Crystal record: DyNi2Ga (Pnma)

The starting structure is that of GdPd2Ga (Pnma), with Gd replaced by Dy, and Pd replaced by Ni.

VASP relaxed the atoms and the lattice in PBE, with PBE PAW potentials (Ni_pv, Ga_d, Dy_3), a 520 eV cutoff, Gaussian smearing of 0.1 eV and 4×4×5 k-points along the computed cell's own vectors. The spins are collinear and spin–orbit coupling is left out, so no moment has an orbital part. An atom's moment is the part within a sphere round it, so the atoms' moments needn't add up to the cell's.

Computing times, on virtual CPUs of a shared Intel Xeon server
Method | k-points | Work | Runs | Total CPU time
PBE (VASP) | 4×4×5 | 1 cell of 16 atoms, relaxed | 4 | 2.6 h
A total includes any relaxation, mostly from another method's geometry, and further runs for band edges, spin states, other properties or references, whose cells and meshes can differ.

A machine-learned potential finds that the relaxed structure, once disturbed, distorts and gains about 29 meV per atom or more. The 4f electrons of Dy are frozen in the core, as in Dy³⁺, so no computed moment includes theirs. By Hund's rules the free ion has 10 μB, from spin and orbit together, and a crystal's field can lower that. The PBE formation energy is against the pure elements, each relaxed by the same method, and has no fitted corrections. In a test on known compounds, such values lay typically 0.05 eV per atom from measured enthalpies, and over 0.18 in one case of ten. It doesn't show whether the crystal is stable against other compounds.

The crystal is orthorhombic (Pnma). Its 16-atom cell in fractional coordinates:
a, b, c = 7.128, 6.539, 5.52 Å; α, β, γ = 90°, 90°, 90°
Ni 0.326 0.5576 0.9188
Ni 0.826 0.9424 0.5812
Ni 0.674 0.0576 0.0812
Ni 0.174 0.4424 0.4188
Ni 0.674 0.4424 0.0812
Ni 0.174 0.0576 0.4188
Ni 0.326 0.9424 0.9188
Ni 0.826 0.5576 0.5812
Ga 0.1214 0.75 0.6567
Ga 0.6214 0.75 0.8433
Ga 0.8786 0.25 0.3433
Ga 0.3786 0.25 0.1567
Dy 0.4684 0.75 0.3447
Dy 0.9684 0.75 0.1553
Dy 0.5316 0.25 0.6553
Dy 0.0316 0.25 0.8447

Spin moments in μB, without the 4f electrons of Dy, in the same order of atoms:
PBE: 0.00 0.00 0.00 0.00 0.00 0.00 0.00 0.00 0.00 0.00 0.00 0.00 0.00 0.00 0.00 0.00

Property | Method and value
Net spin moment of the 16-atom cell, without the 4f electrons of Dy | PBE gives 0.00 μB
Formation energy | PBE gives −0.534 eV/atom
Volume | PBE gives 16.08 Å³ per atom

In PBE the state given has no atom with a moment of 0.1 μB or more, and no gap or one of under 0.1 eV. Its spins started with sizes of 1.5 μB on Ni. The crystal was first relaxed from a start with parallel spins, and two other patterns of signs were then tried at that geometry. Both ended with much the same moments as the first. An order that wasn't tried may lie lower. The relaxation kept the symmetry of the atoms and their starting spins. Any distortions of under 0.02 Å were then averaged out.